Relaxed structures: HfZrCu2Si4

In HfZrCu2Si4, one Si atom in 16 (site 1 of 3) was replaced by Ga or Ge. All runs used one cell of 32 atoms, in which the atoms and the lattice relaxed.

Ga substituting for Si (site 1 of 3) in HfZrCu2Si4 (P4mm), 1 in 16, relaxed in PBE (VASP):
{"group": "I4mm", "cell": {"a": 7.424, "c": 18.051}, "sites": [["Cu", "8d", 0, 0.25, 0.5], ["Cu", "8d", 0, 0.2521, 0.0008], ["Ga", "2a", 0, 0, 0.0926], ["Hf", "8c", 0.2443, 0.2443, 0.6326], ["Si", "2a", 0, 0, 0.5856], ["Si", "4b", 0, 0.5, 0.0875], ["Si", "8c", 0.2494, 0.2494, 0.9145], ["Si", "8d", 0, 0.2493, 0.7492], ["Si", "8d", 0, 0.25, 0.2481], ["Zr", "2a", 0, 0, 0.3661], ["Zr", "2a", 0, 0, 0.8673], ["Zr", "4b", 0, 0.5, 0.3663]]}

Ge substituting for Si (site 1 of 3) in HfZrCu2Si4 (P4mm), 1 in 16, relaxed in PBE (VASP):
{"group": "I4mm", "cell": {"a": 7.411, "c": 18.093}, "sites": [["Cu", "8d", 0, 0.2499, 0.5007], ["Cu", "8d", 0, 0.2527, 0.9997], ["Ge", "2a", 0, 0, 0.0907], ["Hf", "8c", 0.2479, 0.2479, 0.6329], ["Si", "2a", 0, 0, 0.5867], ["Si", "4b", 0, 0.5, 0.0872], ["Si", "8c", 0.2497, 0.2497, 0.4141], ["Si", "8d", 0, 0.2497, 0.7492], ["Si", "8d", 0, 0.2506, 0.249], ["Zr", "2a", 0, 0, 0.3663], ["Zr", "2a", 0, 0, 0.8667], ["Zr", "4b", 0, 0.5, 0.3665]]}
